V2InO4 (Fd-3m)

V2InO4 was modelled from V2AlO4 (I41/amd) by replacing Al by In.

Method
Quantum ESPRESSO relaxed the cell in LDA, with GBRV 1.5 ultrasoft LDA pseudopotentials, cutoffs of 50 Ry for the orbitals and 400 Ry for the density, and Gaussian smearing of 0.1 eV. That geometry also served for PBE+rVV10L+U (VASP; U = 3.25 eV on V d). A copy was also relaxed with the machine-learned potential SevenNet-l3i5.

Computing times, on virtual CPUs of a shared server
Method | k-points | One run
LDA (Quantum ESPRESSO) | 7×7×7 | 3.5 min on 8 CPUs
PBE+rVV10L+U (VASP) | 7×7×7 | not given
SevenNet-l3i5 | n/a | 1.3 s on 1 CPU
One run is the wall time to compute the 14-atom cell from scratch, at fixed geometry with those k-points, plus any analysis of its bands, orbitals and charges, which differs between methods.

LDA often misses the gap of magnetic compounds like this one. Bulk V2InO4 was computed with parallel spins. At its relaxed geometry under LDA, one antiparallel start ends about 100 meV per magnetic atom lower, so the moment, gap and stability given are not the ground state's.

Structure
The crystal is cubic (Fd-3m). Its primitive cell in extended XYZ format, in Å:
14
Lattice="3.0296 4.2845 -3.0296 -3.0296 4.2845 3.0296 3.0296 -4.2845 3.0296" pbc="T T T"
O -1.703 3.347 3.03
O 3.03 1.204 1.326
O 1.326 -1.204 3.03
O 0 5.489 1.703
O 0 0.938 4.733
O 1.703 3.08 0
O 1.703 3.347 3.03
O 0 0.938 1.326
In 0 2.142 3.03
In 0 4.284 0
V 3.03 3.213 1.515
V 3.03 3.213 -1.515
V 1.515 1.071 0
V 4.544 1.071 0

Stability
At 0 K, SevenNet-l3i5 finds no imaginary vibration at the zone centre.

Properties
Formation energy (eV/atom): LDA gives −2.097
Spin moment per atom (μB): LDA gives 0.60, PBE+rVV10L+U gives 0.70
Volume per atom (Å³): LDA gives 11.24, SevenNet-l3i5 gives 12.35
Bulk modulus (GPa): SevenNet-l3i5 gives 146

It has no band gap in LDA, and the states at the Fermi level are mainly V d.